Relaxed structures: Ga3Al3N5P

One point defect at a time was put into Ga3Al3N5P: N vacancy (site 5 of 5); Ga vacancy (site 1 of 3); Al interstitial. The perfect cell has 36 atoms. Its lattice was held, and the atoms relaxed.

Ga3Al3N5P (P3m1), relaxed in LDA (CP2K):
{"group": "P3m1", "cell": {"a": 3.22, "c": 15.997}, "sites": [["Al", "1a", 0, 0, 0.4932], ["Al", "1c", "2/3", "1/3", 0.0292], ["Al", "1c", "2/3", "1/3", 0.3415], ["Ga", "1a", 0, 0, 0.1853], ["Ga", "1a", 0, 0, 0.8104], ["Ga", "1c", "2/3", "1/3", 0.6497], ["N", "1a", 0, 0, 0.3073], ["N", "1a", 0, 0, 0.6107], ["N", "1c", "2/3", "1/3", 0.1461], ["N", "1c", "2/3", "1/3", 0.4587], ["N", "1c", "2/3", "1/3", 0.7718], ["P", "1a", 0, 0, 0.9562]]}

A neutral N vacancy (site 5 of 5) in Ga3Al3N5P (P3m1), 36-atom cell, relaxed in r2SCAN (VASP):
{"group": "P31m", "cell": {"a": 5.626, "c": 16.083}, "sites": [["Al", "1a", 0, 0, 0.6586], ["Al", "1a", 0, 0, 0.9702], ["Al", "2b", "1/3", "2/3", 0.658], ["Al", "2b", "1/3", "2/3", 0.9718], ["Al", "3c", 0, 0.6686, 0.506], ["Ga", "1a", 0, 0, 0.3439], ["Ga", "2b", "1/3", "2/3", 0.3499], ["Ga", "3c", 0, 0.666, 0.8146], ["Ga", "3c", 0, 0.6743, 0.1931], ["N", "1a", 0, 0, 0.5414], ["N", "1a", 0, 0, 0.8531], ["N", "2b", "1/3", "2/3", 0.2285], ["N", "2b", "1/3", "2/3", 0.5404], ["N", "2b", "1/3", "2/3", 0.8542], ["N", "3c", 0, 0.6663, 0.6924], ["N", "3c", 0, 0.6689, 0.3883], ["P", "3c", 0, 0.6687, 0.0452]]}

A neutral N vacancy (site 5 of 5) in Ga3Al3N5P (P3m1), 36-atom cell, relaxed in PBEsol (VASP):
{"group": "P31m", "cell": {"a": 5.615, "c": 16.098}, "sites": [["Al", "1a", 0, 0, 0.6585], ["Al", "1a", 0, 0, 0.969], ["Al", "2b", "1/3", "2/3", 0.6579], ["Al", "2b", "1/3", "2/3", 0.9704], ["Al", "3c", 0, 0.6684, 0.506], ["Ga", "1a", 0, 0, 0.3448], ["Ga", "2b", "1/3", "2/3", 0.3499], ["Ga", "3c", 0, 0.666, 0.8139], ["Ga", "3c", 0, 0.6776, 0.1949], ["N", "1a", 0, 0, 0.5412], ["N", "1a", 0, 0, 0.8519], ["N", "2b", "1/3", "2/3", 0.2287], ["N", "2b", "1/3", "2/3", 0.5402], ["N", "2b", "1/3", "2/3", 0.8528], ["N", "3c", 0, 0.6663, 0.6922], ["N", "3c", 0, 0.6686, 0.3881], ["P", "3c", 0, 0.6686, 0.0468]]}

A neutral N vacancy (site 5 of 5) in Ga3Al3N5P (P3m1), 36-atom cell, relaxed in LDA (CP2K):
{"group": "P31m", "cell": {"a": 5.577, "c": 15.997}, "sites": [["Al", "1a", 0, 0, 0.6582], ["Al", "1a", 0, 0, 0.9695], ["Al", "2b", "1/3", "2/3", 0.6577], ["Al", "2b", "1/3", "2/3", 0.9708], ["Al", "3c", 0, 0.6685, 0.5061], ["Ga", "1a", 0, 0, 0.3445], ["Ga", "2b", "1/3", "2/3", 0.3499], ["Ga", "3c", 0, 0.666, 0.8142], ["Ga", "3c", 0, 0.6799, 0.1943], ["N", "1a", 0, 0, 0.5413], ["N", "1a", 0, 0, 0.8528], ["N", "2b", "1/3", "2/3", 0.2285], ["N", "2b", "1/3", "2/3", 0.5404], ["N", "2b", "1/3", "2/3", 0.8536], ["N", "3c", 0, 0.6664, 0.6921], ["N", "3c", 0, 0.6686, 0.3885], ["P", "3c", 0, 0.6684, 0.0461]]}

A neutral Ga vacancy (site 1 of 3) in Ga3Al3N5P (P3m1), 36-atom cell, relaxed in r2SCAN (VASP):
{"group": "P31m", "cell": {"a": 5.626, "c": 16.083}, "sites": [["Al", "1a", 0, 0, 0.5174], ["Al", "2b", "1/3", "2/3", 0.5074], ["Al", "3c", 0, 0.3312, 0.6563], ["Al", "3c", 0, 0.3365, 0.9633], ["Ga", "1a", 0, 0, 0.1973], ["Ga", "2b", "1/3", "2/3", 0.1988], ["Ga", "2b", "1/3", "2/3", 0.8082], ["Ga", "3c", 0, 0.33, 0.3571], ["N", "1a", 0, 0, 0.3933], ["N", "1a", 0, 0, 0.669], ["N", "2b", "1/3", "2/3", 0.3881], ["N", "2b", "1/3", "2/3", 0.6878], ["N", "3c", 0, 0.3316, 0.2315], ["N", "3c", 0, 0.3423, 0.5372], ["N", "3c", 0, 0.391, 0.8557], ["P", "1a", 0, 0, 0.0452], ["P", "2b", "1/3", "2/3", 0.0496]]}

A neutral Ga vacancy (site 1 of 3) in Ga3Al3N5P (P3m1), 36-atom cell, relaxed in PBEsol (VASP):
{"group": "P31m", "cell": {"a": 5.615, "c": 16.098}, "sites": [["Al", "1a", 0, 0, 0.5182], ["Al", "2b", "1/3", "2/3", 0.5072], ["Al", "3c", 0, 0.3317, 0.6563], ["Al", "3c", 0, 0.3354, 0.9626], ["Ga", "1a", 0, 0, 0.1982], ["Ga", "2b", "1/3", "2/3", 0.1997], ["Ga", "2b", "1/3", "2/3", 0.808], ["Ga", "3c", 0, 0.3297, 0.3574], ["N", "1a", 0, 0, 0.3933], ["N", "1a", 0, 0, 0.6679], ["N", "2b", "1/3", "2/3", 0.3875], ["N", "2b", "1/3", "2/3", 0.688], ["N", "3c", 0, 0.3316, 0.2319], ["N", "3c", 0, 0.3429, 0.5369], ["N", "3c", 0, 0.39, 0.8547], ["P", "1a", 0, 0, 0.0468], ["P", "2b", "1/3", "2/3", 0.0506]]}

A neutral Ga vacancy (site 1 of 3) in Ga3Al3N5P (P3m1), 36-atom cell, relaxed in LDA (CP2K):
{"group": "P31m", "cell": {"a": 5.577, "c": 15.997}, "sites": [["Al", "1a", 0, 0, 0.518], ["Al", "2b", "1/3", "2/3", 0.5076], ["Al", "3c", 0, 0.3316, 0.6563], ["Al", "3c", 0, 0.3346, 0.9629], ["Ga", "1a", 0, 0, 0.1971], ["Ga", "2b", "1/3", "2/3", 0.1983], ["Ga", "2b", "1/3", "2/3", 0.8082], ["Ga", "3c", 0, 0.3299, 0.3572], ["N", "1a", 0, 0, 0.3937], ["N", "1a", 0, 0, 0.6681], ["N", "2b", "1/3", "2/3", 0.3883], ["N", "2b", "1/3", "2/3", 0.6879], ["N", "3c", 0, 0.3318, 0.2316], ["N", "3c", 0, 0.3427, 0.5374], ["N", "3c", 0, 0.3879, 0.8554], ["P", "1a", 0, 0, 0.0463], ["P", "2b", "1/3", "2/3", 0.0496]]}

A neutral Al interstitial in Ga3Al3N5P (P3m1), 36-atom cell, relaxed in r2SCAN (VASP):
37
Lattice="0 -5.626 0 -4.8723 2.813 0 0 0 -16.0831" pbc="T T T"
P -4.568 -2.637 -15.814
Al -1.696 -4.556 -15.42
Al -2.701 -1.56 -15.425
Al -4.793 0.809 -15.42
N -1.688 -4.581 -13.57
N -3.092 -1.785 -13.555
N -4.811 0.828 -13.57
Ga -4.815 -2.78 -13.242
Ga -1.574 -2.775 -12.938
Ga -3.191 0.025 -12.938
N -4.857 -2.804 -11.218
N -1.598 -2.802 -11.029
N -3.226 0.018 -11.029
Al -1.577 -4.692 -10.618
Al -3.257 -1.881 -10.639
Al -4.852 0.98 -10.618
N -1.603 -4.7 -8.76
N -3.272 -1.889 -8.783
N -4.872 0.962 -8.76
Al -1.636 -2.809 -8.318
Al -3.251 -0.012 -8.318
Al -4.869 -2.811 -8.247
N -1.665 -2.817 -6.45
N -3.273 -0.033 -6.45
N -0.018 -0.01 -6.382
Ga -0.027 -1.915 -5.903
Ga -1.672 0.934 -5.903
Ga -3.264 -1.885 -5.838
N -0.056 -1.961 -3.981
N -1.726 0.932 -3.981
N -3.286 -1.897 -3.858
Ga -1.663 -2.874 -3.371
Ga -3.32 -0.004 -3.371
Ga -0.069 -0.04 -3.388
Al -1.012 -0.584 -1.325
P -1.432 -2.826 -0.9
P -3.163 0.172 -0.9

A neutral Al interstitial in Ga3Al3N5P (P3m1), 36-atom cell, relaxed in PBEsol (VASP):
37
Lattice="0 -5.6153 0 -4.863 2.8077 0 0 0 -16.0985" pbc="T T T"
P -4.567 -2.636 -15.805
Al -1.726 -4.524 -15.42
Al -2.685 -1.55 -15.43
Al -4.781 0.768 -15.42
N -1.688 -4.58 -13.558
N -3.098 -1.789 -13.553
N -4.81 0.828 -13.558
Ga -4.815 -2.78 -13.246
Ga -1.58 -2.773 -12.939
Ga -3.191 0.018 -12.939
N -4.851 -2.8 -11.229
N -1.598 -2.798 -11.031
N -3.222 0.015 -11.031
Al -1.575 -4.686 -10.63
Al -3.255 -1.879 -10.649
Al -4.845 0.979 -10.63
N -1.599 -4.691 -8.765
N -3.267 -1.886 -8.786
N -4.862 0.961 -8.765
Al -4.86 -2.806 -8.254
Al -1.631 -2.804 -8.331
Al -3.244 -0.011 -8.331
N -1.657 -2.81 -6.454
N -3.263 -0.03 -6.454
N -0.015 -0.009 -6.38
Ga -3.253 -1.878 -5.854
Ga -0.023 -1.911 -5.913
Ga -1.666 0.936 -5.913
N -0.045 -1.949 -3.99
N -1.71 0.936 -3.99
N -3.271 -1.888 -3.876
Ga -1.653 -2.858 -3.385
Ga -3.302 -0.003 -3.385
Ga -0.053 -0.031 -3.422
Al -0.996 -0.575 -1.348
P -1.432 -2.838 -0.932
P -3.173 0.179 -0.932

A neutral Al interstitial in Ga3Al3N5P (P3m1), 36-atom cell, relaxed in LDA (CP2K):
37
Lattice="0 -5.5771 0 -4.8299 2.7886 0 0 0 -15.9968" pbc="T T T"
P -4.522 -2.611 -15.741
Al -1.685 -4.508 -15.331
Al -2.665 -1.539 -15.341
Al -4.747 0.795 -15.331
N -1.665 -4.548 -13.491
N -3.074 -1.775 -13.486
N -4.771 0.832 -13.491
Ga -4.775 -2.757 -13.163
Ga -1.563 -2.751 -12.864
Ga -3.164 0.022 -12.864
N -4.816 -2.78 -11.154
N -1.586 -2.778 -10.964
N -3.199 0.015 -10.964
Al -1.564 -4.653 -10.557
Al -3.232 -1.866 -10.575
Al -4.812 0.972 -10.557
N -3.245 -1.874 -8.734
N 0 -1.836 -8.713
N -1.59 0.917 -8.713
Al -1.622 -2.785 -8.277
Al -3.223 -0.012 -8.277
Al -4.828 -2.787 -8.203
N -1.651 -2.793 -6.42
N -3.245 -0.033 -6.42
N -0.019 -0.011 -6.35
Ga -0.027 -1.899 -5.874
Ga -1.658 0.926 -5.874
Ga -3.236 -1.868 -5.809
N -0.054 -1.94 -3.96
N -1.707 0.923 -3.96
N -3.258 -1.881 -3.841
Ga -0.065 -0.038 -3.376
Ga -1.649 -2.846 -3.342
Ga -3.289 -0.005 -3.342
Al -1.002 -0.578 -1.331
P -1.415 -2.813 -0.908
P -3.143 0.181 -0.908
